Ti2MoWGe4Si4 (C2)

Ti2MoWGe4Si4 was modelled from TiMoGe2Si2 (C2; itself made from TiSi2 by substitution) by replacing 50% of the Mo by W in an ordered pattern.

Method
The geometry is from r2SCAN (VASP, 500 eV cutoff) under symmetry constraints. Values from PBEsol (Quantum ESPRESSO) and the machine-learned potential PET-MAD-S 1.6 follow a separate relaxation.

Computing times, on virtual CPUs of a shared server
Method | k-points | One run
r2SCAN (VASP) | 7×6×6 | not given
r2SCAN (GPAW) | 7×6×6 | 4 min on 8 CPUs
PBEsol (Quantum ESPRESSO) | 7×6×6 | not given
r2SCAN+rVV10 (VASP) | 7×6×6 | not given
PET-MAD-S 1.6 | n/a | under 1 s on 1 CPU
One run is the wall time to compute the 12-atom cell from scratch, at fixed geometry with those k-points, plus any analysis of its bands, orbitals and charges, which differs between methods.

The density of states is a broadened average over interpolated bands, and can be 20% or more from the value at the Fermi level itself.

Structure
The crystal is monoclinic (C2). Its primitive cell in fractional coordinates:
a, b, c = 4.763, 6.07, 6.07 Å; α, β, γ = 89.66°, 90.11°, 90.11°
Si 0.4995 0.6485 0.3513
Si 0.0005 0.1487 0.8515
Si 0.75 0.8457 0.6543
Si 0.25 0.3477 0.1523
Ti 0.5013 0.0038 0.9967
Ti 0.9987 0.5033 0.4962
Ge 0.4985 0.3445 0.6548
Ge 0.0015 0.8452 0.1555
Ge 0.75 0.1612 0.3388
Ge 0.25 0.6624 0.8376
W 0.75 0.4948 0.0052
Mo 0.25 0.9942 0.5058

Properties
Property | r2SCAN | PBEsol | PET-MAD-S 1.6
Formation energy (eV/atom) | −0.263 | −0.405 | −0.283
Volume per atom (Å³) | 14.62 | 14.34 | 14.38
Bulk modulus (GPa) | n/a | n/a | 155
Density of states within 0.4 eV of E_F (states/eV per atom) | 0.34 | 0.41 | n/a

It has no band gap in r2SCAN, and the states at the Fermi level are mainly Ti d and Mo d.

Stability
At 0 K, PET-MAD-S 1.6 finds no imaginary vibration in a supercell of 24 atoms.